Relaxed structures: TaRu5Si4

Hydrostatic pressure was applied to TaRu5Si4. The atoms and the lattice relaxed at each pressure.

TaRu5Si4 (P4/mmm), relaxed in SCAN+rVV10 (VASP):
{"group": "P4/mmm", "cell": {"a": 2.896, "c": 15.212}, "sites": [["Ru", "1d", 0.5, 0.5, 0.5], ["Ru", "2h", 0.5, 0.5, 0.1224], ["Ru", "2h", 0.5, 0.5, 0.3103], ["Si", "2g", 0, 0, 0.2109], ["Si", "2g", 0, 0, 0.404], ["Ta", "1a", 0, 0, 0]]}

TaRu5Si4 (P4/mmm), relaxed in HSEsol (our DFT code):
{"group": "P4/mmm", "cell": {"a": 2.883, "c": 15.188}, "sites": [["Ru", "1d", 0.5, 0.5, 0.5], ["Ru", "2h", 0.5, 0.5, 0.1241], ["Ru", "2h", 0.5, 0.5, 0.312], ["Si", "2g", 0, 0, 0.2108], ["Si", "2g", 0, 0, 0.4041], ["Ta", "1a", 0, 0, 0]]}

TaRu5Si4 (P4/mmm), at 2 GPa, relaxed in r2SCAN (our DFT code):
{"group": "P4/mmm", "cell": {"a": 2.906, "c": 15.278}, "sites": [["Ru", "1d", 0.5, 0.5, 0.5], ["Ru", "2h", 0.5, 0.5, 0.1234], ["Ru", "2h", 0.5, 0.5, 0.3115], ["Si", "2g", 0, 0, 0.2109], ["Si", "2g", 0, 0, 0.4042], ["Ta", "1a", 0, 0, 0]]}

TaRu5Si4 (P4/mmm), at 2 GPa, relaxed in PBEsol (our DFT code):
{"group": "P4/mmm", "cell": {"a": 2.902, "c": 15.221}, "sites": [["Ru", "1d", 0.5, 0.5, 0.5], ["Ru", "2h", 0.5, 0.5, 0.1224], ["Ru", "2h", 0.5, 0.5, 0.3109], ["Si", "2g", 0, 0, 0.2106], ["Si", "2g", 0, 0, 0.4041], ["Ta", "1a", 0, 0, 0]]}

TaRu5Si4 (P4/mmm), at 2 GPa, relaxed in r2SCAN+SOC (our DFT code):
{"group": "P4/mmm", "cell": {"a": 2.906, "c": 15.277}, "sites": [["Ru", "1d", 0.5, 0.5, 0.5], ["Ru", "2h", 0.5, 0.5, 0.1233], ["Ru", "2h", 0.5, 0.5, 0.3115], ["Si", "2g", 0, 0, 0.2109], ["Si", "2g", 0, 0, 0.4042], ["Ta", "1a", 0, 0, 0]]}

TaRu5Si4 (P4/mmm), at 2 GPa, relaxed in SCAN+rVV10 (VASP):
{"group": "P4/mmm", "cell": {"a": 2.89, "c": 15.178}, "sites": [["Ru", "1d", 0.5, 0.5, 0.5], ["Ru", "2h", 0.5, 0.5, 0.1224], ["Ru", "2h", 0.5, 0.5, 0.3104], ["Si", "2g", 0, 0, 0.2109], ["Si", "2g", 0, 0, 0.404], ["Ta", "1a", 0, 0, 0]]}

TaRu5Si4 (P4/mmm), at 2 GPa, relaxed in HSE06 (our DFT code):
{"group": "P4/mmm", "cell": {"a": 2.892, "c": 15.246}, "sites": [["Ru", "1d", 0.5, 0.5, 0.5], ["Ru", "2h", 0.5, 0.5, 0.1244], ["Ru", "2h", 0.5, 0.5, 0.3121], ["Si", "2g", 0, 0, 0.2109], ["Si", "2g", 0, 0, 0.4042], ["Ta", "1a", 0, 0, 0]]}

TaRu5Si4 (P4/mmm), at 4 GPa, relaxed in r2SCAN (our DFT code):
{"group": "P4/mmm", "cell": {"a": 2.899, "c": 15.242}, "sites": [["Ru", "1d", 0.5, 0.5, 0.5], ["Ru", "2h", 0.5, 0.5, 0.1233], ["Ru", "2h", 0.5, 0.5, 0.3115], ["Si", "2g", 0, 0, 0.211], ["Si", "2g", 0, 0, 0.4042], ["Ta", "1a", 0, 0, 0]]}

TaRu5Si4 (P4/mmm), at 4 GPa, relaxed in PBEsol (our DFT code):
{"group": "P4/mmm", "cell": {"a": 2.895, "c": 15.186}, "sites": [["Ru", "1d", 0.5, 0.5, 0.5], ["Ru", "2h", 0.5, 0.5, 0.1223], ["Ru", "2h", 0.5, 0.5, 0.3109], ["Si", "2g", 0, 0, 0.2107], ["Si", "2g", 0, 0, 0.4041], ["Ta", "1a", 0, 0, 0]]}

TaRu5Si4 (P4/mmm), at 4 GPa, relaxed in r2SCAN+SOC (our DFT code):
{"group": "P4/mmm", "cell": {"a": 2.899, "c": 15.24}, "sites": [["Ru", "1d", 0.5, 0.5, 0.5], ["Ru", "2h", 0.5, 0.5, 0.1232], ["Ru", "2h", 0.5, 0.5, 0.3115], ["Si", "2g", 0, 0, 0.211], ["Si", "2g", 0, 0, 0.4042], ["Ta", "1a", 0, 0, 0]]}

TaRu5Si4 (P4/mmm), at 4 GPa, relaxed in SCAN+rVV10 (VASP):
{"group": "P4/mmm", "cell": {"a": 2.885, "c": 15.141}, "sites": [["Ru", "1d", 0.5, 0.5, 0.5], ["Ru", "2h", 0.5, 0.5, 0.1225], ["Ru", "2h", 0.5, 0.5, 0.3106], ["Si", "2g", 0, 0, 0.211], ["Si", "2g", 0, 0, 0.4041], ["Ta", "1a", 0, 0, 0]]}

TaRu5Si4 (P4/mmm), at 4 GPa, relaxed in HSE06 (our DFT code):
{"group": "P4/mmm", "cell": {"a": 2.885, "c": 15.21}, "sites": [["Ru", "1d", 0.5, 0.5, 0.5], ["Ru", "2h", 0.5, 0.5, 0.1243], ["Ru", "2h", 0.5, 0.5, 0.3121], ["Si", "2g", 0, 0, 0.2109], ["Si", "2g", 0, 0, 0.4042], ["Ta", "1a", 0, 0, 0]]}

TaRu5Si4 (P4/mmm), at 8 GPa, relaxed in r2SCAN (our DFT code):
{"group": "P4/mmm", "cell": {"a": 2.886, "c": 15.174}, "sites": [["Ru", "1d", 0.5, 0.5, 0.5], ["Ru", "2h", 0.5, 0.5, 0.1233], ["Ru", "2h", 0.5, 0.5, 0.3115], ["Si", "2g", 0, 0, 0.211], ["Si", "2g", 0, 0, 0.4042], ["Ta", "1a", 0, 0, 0]]}

TaRu5Si4 (P4/mmm), at 8 GPa, relaxed in PBEsol (our DFT code):
{"group": "P4/mmm", "cell": {"a": 2.883, "c": 15.119}, "sites": [["Ru", "1d", 0.5, 0.5, 0.5], ["Ru", "2h", 0.5, 0.5, 0.1223], ["Ru", "2h", 0.5, 0.5, 0.3108], ["Si", "2g", 0, 0, 0.2107], ["Si", "2g", 0, 0, 0.4041], ["Ta", "1a", 0, 0, 0]]}

TaRu5Si4 (P4/mmm), at 8 GPa, relaxed in r2SCAN+SOC (our DFT code):
{"group": "P4/mmm", "cell": {"a": 2.886, "c": 15.172}, "sites": [["Ru", "1d", 0.5, 0.5, 0.5], ["Ru", "2h", 0.5, 0.5, 0.1232], ["Ru", "2h", 0.5, 0.5, 0.3114], ["Si", "2g", 0, 0, 0.211], ["Si", "2g", 0, 0, 0.4042], ["Ta", "1a", 0, 0, 0]]}

TaRu5Si4 (P4/mmm), at 8 GPa, relaxed in SCAN+rVV10 (VASP):
{"group": "P4/mmm", "cell": {"a": 2.873, "c": 15.077}, "sites": [["Ru", "1d", 0.5, 0.5, 0.5], ["Ru", "2h", 0.5, 0.5, 0.1227], ["Ru", "2h", 0.5, 0.5, 0.3108], ["Si", "2g", 0, 0, 0.2112], ["Si", "2g", 0, 0, 0.4042], ["Ta", "1a", 0, 0, 0]]}

TaRu5Si4 (P4/mmm), at 8 GPa, relaxed in HSE06 (our DFT code):
{"group": "P4/mmm", "cell": {"a": 2.874, "c": 15.141}, "sites": [["Ru", "1d", 0.5, 0.5, 0.5], ["Ru", "2h", 0.5, 0.5, 0.1241], ["Ru", "2h", 0.5, 0.5, 0.3119], ["Si", "2g", 0, 0, 0.211], ["Si", "2g", 0, 0, 0.4042], ["Ta", "1a", 0, 0, 0]]}

TaRu5Si4 (P4/mmm), at 8 GPa, relaxed in HSEsol (our DFT code):
{"group": "P4/mmm", "cell": {"a": 2.859, "c": 15.057}, "sites": [["Ru", "1d", 0.5, 0.5, 0.5], ["Ru", "2h", 0.5, 0.5, 0.1237], ["Ru", "2h", 0.5, 0.5, 0.3117], ["Si", "2g", 0, 0, 0.2108], ["Si", "2g", 0, 0, 0.4042], ["Ta", "1a", 0, 0, 0]]}
